Relaxed structures: Ta6W5Ru

In Ta6W5Ru, every Ta atom was replaced by Al, Ti or Mo. Each began in the structure of Ta6W5Ru, and the atoms and the lattice relaxed within its symmetry.

Ta6W5Ru (Immm), relaxed in PBEsol (VASP):
{"group": "Immm", "cell": {"a": 4.522, "b": 6.401, "c": 13.554}, "sites": [["Ru", "2c", 0, 0, 0.5], ["Ta", "4g", 0, 0.2508, 0], ["Ta", "8l", 0, 0.2496, 0.3339], ["W", "2b", 0, 0.5, 0.5], ["W", "4i", 0, 0, 0.1663], ["W", "4j", 0, 0.5, 0.1665]]}

Ti6W5Ru (Immm), relaxed in PBEsol (VASP):
{"group": "Immm", "cell": {"a": 4.418, "b": 6.289, "c": 13.183}, "sites": [["Ru", "2c", 0, 0, 0.5], ["Ti", "4g", 0, 0.2567, 0], ["Ti", "8l", 0, 0.2466, 0.3364], ["W", "2b", 0, 0.5, 0.5], ["W", "4i", 0, 0, 0.1653], ["W", "4j", 0, 0.5, 0.1728]]}

Mo6W5Ru (Immm), relaxed in PBEsol (VASP):
{"group": "Immm", "cell": {"a": 4.421, "b": 6.279, "c": 13.284}, "sites": [["Mo", "4g", 0, 0.2458, 0], ["Mo", "8l", 0, 0.2519, 0.3326], ["Ru", "2c", 0, 0, 0.5], ["W", "2b", 0, 0.5, 0.5], ["W", "4i", 0, 0, 0.1677], ["W", "4j", 0, 0.5, 0.1629]]}

Mo6W5Ru (Immm), held on the lattice of Ta6W5Ru, relaxed in r2SCAN (VASP):
{"group": "Immm", "cell": {"a": 4.555, "b": 6.441, "c": 13.63}, "sites": [["Mo", "4g", 0, 0.246, 0], ["Mo", "8l", 0, 0.2517, 0.3325], ["Ru", "2c", 0, 0, 0.5], ["W", "2b", 0, 0.5, 0.5], ["W", "4i", 0, 0, 0.1675], ["W", "4j", 0, 0.5, 0.1637]]}

Mo6W5Ru (Immm), held on the lattice of Ta6W5Ru, relaxed in PBEsol (VASP):
{"group": "Immm", "cell": {"a": 4.522, "b": 6.401, "c": 13.554}, "sites": [["Mo", "4g", 0, 0.2455, 0], ["Mo", "8l", 0, 0.252, 0.3324], ["Ru", "2c", 0, 0, 0.5], ["W", "2b", 0, 0.5, 0.5], ["W", "4i", 0, 0, 0.1676], ["W", "4j", 0, 0.5, 0.1631]]}
